Computed properties of WSn3S2Se6 (P3m1)

This crystal was built from TaSn3S2Se6 (P3m1; itself made from SnSe2 by substitution) by replacing Ta by W.

How was it computed?
r2SCAN+rVV10: meta-GGA DFT (VASP), gave the structure
HSE06: hybrid DFT (VASP), at the r2SCAN+rVV10 geometry
rev-vdW-DF2: plane-wave DFT (VASP), relaxed for itself

Computing times, on virtual CPUs of a shared Intel Xeon server
Method | k-points | One run
r2SCAN+rVV10 (VASP) | 11×11×2 | 3.3 min on 8 CPUs
rev-vdW-DF2 (VASP) | 11×11×2 | 2.4 min on 12 CPUs
revTPSS (VASP) | 11×11×2 | 19 min on 2 CPUs
HSE06 (VASP) | 10×10×2 | 45 min on 16 CPUs
One run is the wall time to compute the 12-atom cell from scratch, at fixed geometry with those k-points, plus any analysis of its bands, orbitals and charges, which differs between methods. HSE06 (VASP) takes its exact exchange from every second k-point along each axis.

A machine-learned potential finds that this structure, once disturbed, distorts and gains at least 41 meV per atom. The formation energy's elemental references include the S8 molecule. HSE06 tends to make a metal's bands too wide and its moments too large, so a GGA is often nearer to measurement. The density of states is a broadened average over interpolated bands, and can be 20% or more from the value at the Fermi level itself.

Where are the atoms?
data_WSn3S2Se6
_symmetry_space_group_name_H-M 'P3m1'
_symmetry_Int_Tables_number 156
_cell_length_a 3.69
_cell_length_b 3.69
_cell_length_c 24.597
_cell_angle_alpha 90
_cell_angle_beta 90
_cell_angle_gamma 120
loop_
_atom_site_label
_atom_site_fract_x
_atom_site_fract_y
_atom_site_fract_z
S1 0.3333 0.6667 0.3071
S2 0.3333 0.6667 0.8129
Se1 0.6667 0.3333 0.1935
Se2 0.3333 0.6667 0.0702
Se3 0.6667 0.3333 0.4266
Se4 0.6667 0.3333 0.6876
Se5 0.3333 0.6667 0.5585
Se6 0.6667 0.3333 0.9382
Sn1 0 0 0.0041
Sn2 0 0 0.4924
Sn3 0 0 0.7533
W1 0 0 0.2555

What does the calculation predict?
Method | Formation energy (eV/atom) | Volume per atom (Å³) | Density of states within 0.4 eV of E_F (states/eV per atom)
r2SCAN+rVV10 | −0.385 | 24.17 | 0.20
HSE06 | n/a | n/a | 0.12
rev-vdW-DF2 | −0.309 | 24.07 | 0.27

It has no band gap in r2SCAN+rVV10, and the states at the Fermi level are mainly W d. It has none in HSE06 either.